Crystal record: Mg2HgZn3Se6 (P3m1)

This crystal was built from Mg2HgZn3S6 (P3m1; itself made from ZnS by substitution) by replacing S by Se.

Method
Structure relaxed by r2SCAN in our DFT code. Also run on that structure: G0W0@r2SCAN (VASP).

Computing times, on virtual CPUs of a shared AMD EPYC server
Method | k-points | One run
r2SCAN (our DFT code) | 7×7×1 | 58 s on 1 CPU
r2SCAN-L (VASP) | 7×7×1 | not given
N12-SX (VASP) | 4×4×1 | not given
HSE06 (VASP) | 4×4×1 | not given
G0W0@r2SCAN (VASP) | 4×4×1 | not given
evGW0@r2SCAN (VASP) | 3×3×1 | not given
One run is the wall time to compute the 12-atom cell from scratch, at fixed geometry with those k-points, plus any analysis of its bands, orbitals and charges, which differs between methods.

The G0W0@r2SCAN gap is rough, as its basis and k-mesh aren't fully converged. Spin-orbit coupling is left out of the properties listed below, though the crystal holds Hg. For the thermal conductivity, force constants were fitted to randomly displaced supercells, with k-meshes of their own, for the phonons' Boltzmann equation with three-phonon, four-phonon and isotope scattering. The crystal is perfect, ordered and at its 0 K volume, and conduction and scattering by electrons are left out. With r2SCAN or PBEsol, half of about 90 measured crystals came within a fifth and nine in ten within a factor of 2, not counting the softest and most anharmonic, for which no value is given. Heat that tunnels between modes is added, by Wigner's formula. A random alloy can conduct several times less than an ordered one, and tens of times less if its masses differ widely. A learned potential lacks long-range dipole forces, and is typically 10 to 25% from DFT.

Structure
data_Mg2HgZn3Se6
_symmetry_space_group_name_H-M 'P3m1'
_symmetry_Int_Tables_number 156
_cell_length_a 4.121
_cell_length_b 4.121
_cell_length_c 20.379
_cell_angle_alpha 90
_cell_angle_beta 90
_cell_angle_gamma 120
loop_
_atom_site_label
_atom_site_fract_x
_atom_site_fract_y
_atom_site_fract_z
Mg1 0.6667 0.3333 0.829
Mg2 0.3333 0.6667 0.0002
Se1 0.6667 0.3333 0.9551
Se2 0 0 0.4688
Se3 0 0 0.7849
Se4 0.6667 0.3333 0.2843
Se5 0.3333 0.6667 0.6269
Se6 0.3333 0.6667 0.1268
Zn1 0 0 0.6645
Zn2 0.6667 0.3333 0.1645
Zn3 0.3333 0.6667 0.506
Hg1 0 0 0.3391

Properties
Property | r2SCAN | G0W0@r2SCAN
Band gap (eV) | 0.95 | 1.49
Formation energy (eV/atom) | −0.931 | n/a
Volume per atom (Å³) | 24.98 | n/a
Mean lattice thermal conductivity at 300 K (W/(m K)) | 2.78 | n/a

In r2SCAN the gap is direct; the valence edge is mainly Se p; the conduction edge is mainly Zn s, Se s and Hg s. The self-consistent evGW0@r2SCAN in the program VASP gives a band gap of 1.53 eV. OptB88-vdW in the program VASP disagrees on the band gap, giving 0.42 eV. PBEsol in our DFT code disagrees on the band gap, giving 0.46 eV.

Stability
At 0 K, r2SCAN finds no imaginary vibration at the zone centre.